Relaxed structures: InAl2N3

A uniaxial stress strained InAl2N3 along [110]. Positive strain is tensile. Indices refer to the conventional cell of the ordered crystal (I-4m2). The atoms and the rest of the lattice relaxed, so that the only stress is the imposed one.

InAl2N3 (I-4m2), relaxed in r2SCAN (VASP):
{"group": "I-4m2", "cell": {"a": 3.227, "c": 13.781}, "sites": [["Al", "4e", 0, 0, 0.1749], ["In", "2b", 0, 0, 0.5], ["N", "2c", 0, 0.5, 0.25], ["N", "4f", 0, 0.5, 0.6015]]}

InAl2N3 (I-4m2), relaxed in r2SCAN+D4 (VASP):
{"group": "I-4m2", "cell": {"a": 3.219, "c": 13.741}, "sites": [["Al", "4e", 0, 0, 0.1749], ["In", "2b", 0, 0, 0.5], ["N", "2c", 0, 0.5, 0.25], ["N", "4f", 0, 0.5, 0.6015]]}

InAl2N3 (I-4m2), -3% uniaxial strain along [110], relaxed in r2SCAN (VASP):
{"group": "F222", "cell": {"a": 4.427, "b": 4.608, "c": 13.957}, "sites": [["Al", "8g", 0, 0, 0.1746], ["In", "4b", 0, 0, 0.5], ["N", "4c", 0.25, 0.25, 0.25], ["N", "8h", 0.25, 0.25, 0.6011]]}

InAl2N3 (I-4m2), -3% uniaxial strain along [110], relaxed in PBEsol (VASP):
{"group": "F222", "cell": {"a": 4.436, "b": 4.616, "c": 13.928}, "sites": [["Al", "8g", 0, 0, 0.1744], ["In", "4b", 0, 0, 0.5], ["N", "4c", 0.25, 0.25, 0.25], ["N", "8h", 0.25, 0.25, 0.6006]]}

InAl2N3 (I-4m2), -1.5% uniaxial strain along [110], relaxed in r2SCAN (VASP):
{"group": "F222", "cell": {"a": 4.496, "b": 4.585, "c": 13.868}, "sites": [["Al", "8g", 0, 0, 0.1748], ["In", "4b", 0, 0, 0.5], ["N", "4c", 0.25, 0.25, 0.25], ["N", "8h", 0.25, 0.25, 0.6013]]}

InAl2N3 (I-4m2), -1.5% uniaxial strain along [110], relaxed in PBEsol (VASP):
{"group": "F222", "cell": {"a": 4.504, "b": 4.594, "c": 13.834}, "sites": [["Al", "8g", 0, 0, 0.1745], ["In", "4b", 0, 0, 0.5], ["N", "4c", 0.25, 0.25, 0.25], ["N", "8h", 0.25, 0.25, 0.6008]]}

InAl2N3 (I-4m2), +1.5% uniaxial strain along [110], relaxed in r2SCAN (VASP):
{"group": "F222", "cell": {"a": 4.544, "b": 4.632, "c": 13.696}, "sites": [["Al", "8g", 0, 0, 0.175], ["In", "4b", 0, 0, 0.5], ["N", "4d", 0.25, 0.25, 0.75], ["N", "8h", 0.25, 0.25, 0.1017]]}

InAl2N3 (I-4m2), +1.5% uniaxial strain along [110], relaxed in PBEsol (VASP):
{"group": "F222", "cell": {"a": 4.554, "b": 4.641, "c": 13.653}, "sites": [["Al", "8g", 0, 0, 0.1748], ["In", "4b", 0, 0, 0.5], ["N", "4d", 0.25, 0.25, 0.75], ["N", "8h", 0.25, 0.25, 0.1012]]}

InAl2N3 (I-4m2), +3% uniaxial strain along [110], relaxed in r2SCAN (VASP):
{"group": "F222", "cell": {"a": 4.527, "b": 4.701, "c": 13.611}, "sites": [["Al", "8g", 0, 0, 0.1751], ["In", "4b", 0, 0, 0.5], ["N", "4d", 0.25, 0.25, 0.75], ["N", "8h", 0.25, 0.25, 0.1018]]}

InAl2N3 (I-4m2), +3% uniaxial strain along [110], relaxed in PBEsol (VASP):
{"group": "F222", "cell": {"a": 4.537, "b": 4.71, "c": 13.562}, "sites": [["Al", "8g", 0, 0, 0.1749], ["In", "4b", 0, 0, 0.5], ["N", "4d", 0.25, 0.25, 0.75], ["N", "8h", 0.25, 0.25, 0.1014]]}

InAl2N3 (I-4m2), +3% uniaxial strain along [110], relaxed in r2SCAN+D4 (VASP):
{"group": "F222", "cell": {"a": 4.516, "b": 4.689, "c": 13.569}, "sites": [["Al", "8g", 0, 0, 0.1752], ["In", "4b", 0, 0, 0.5], ["N", "4d", 0.25, 0.25, 0.75], ["N", "8h", 0.25, 0.25, 0.1018]]}

InAl2N3 (I-4m2), +3% uniaxial strain along [110], other dimensions held, relaxed in r2SCAN (VASP):
{"group": "F222", "cell": {"a": 4.564, "b": 4.701, "c": 13.781}, "sites": [["Al", "8g", 0, 0, 0.175], ["In", "4b", 0, 0, 0.5], ["N", "4d", 0.25, 0.25, 0.75], ["N", "8h", 0.25, 0.25, 0.1016]]}

InAl2N3 (I-4m2), +3% uniaxial strain along [110], other dimensions held, relaxed in PBEsol (VASP):
{"group": "F222", "cell": {"a": 4.573, "b": 4.71, "c": 13.743}, "sites": [["Al", "8g", 0, 0, 0.1747], ["In", "4b", 0, 0, 0.5], ["N", "4d", 0.25, 0.25, 0.75], ["N", "8h", 0.25, 0.25, 0.1011]]}
